Hexagonal Ni6BSn2 from first principles

Ni6BSn2 was derived from Ti6BSi2 (P-62m) by replacing Ti by Ni, then replacing Si by Sn.

Method
Structure relaxed by PBE in a DFT program. Relaxed separately: the machine-learned potential MACE-MPA-0 and r2SCAN.

Computing times, on virtual CPUs of a shared Intel Xeon (Granite Rapids) server
Method | k-points | One run
PBE | 7×7×12 | 2.4 min on 1 CPU
r2SCAN | 7×7×12 | 3 min on 1 CPU
MACE-MPA-0 | n/a | under 1 s on 1 CPU
One run is the wall time to compute the 9-atom cell from scratch, at fixed geometry with those k-points, plus any analysis of its bands, orbitals and charges, which differs between methods.

The density of states is a broadened average over interpolated bands, and can be 20% or more from the value at the Fermi level itself. The properties listed below are for a state with no moment on Ni.

Properties
Property | PBE | MACE-MPA-0 | r2SCAN
Formation energy (eV/atom) | −0.163 | −0.172 | −0.129
Volume per atom (Å³) | 12.70 | 12.58 | 12.30
Bulk modulus (GPa) | n/a | 145 | n/a
Density of states at E_F (states/eV per atom) | 0.50 | n/a | 0.46

It has no band gap in PBE, and the states at the Fermi level are mainly Ni d.

Stability
At 0 K, MACE-MPA-0 finds no imaginary vibration in a supercell of 18 atoms.

Structure
Hexagonal, P-62m (No. 189), with a = 6.541 Å, c = 3.085 Å
B 1a (0, 0, 0)
Sn 2d (1/3, 2/3, 1/2)
Ni 3g (0, 0.2211, 1/2), 3f (0, 0.6522, 0)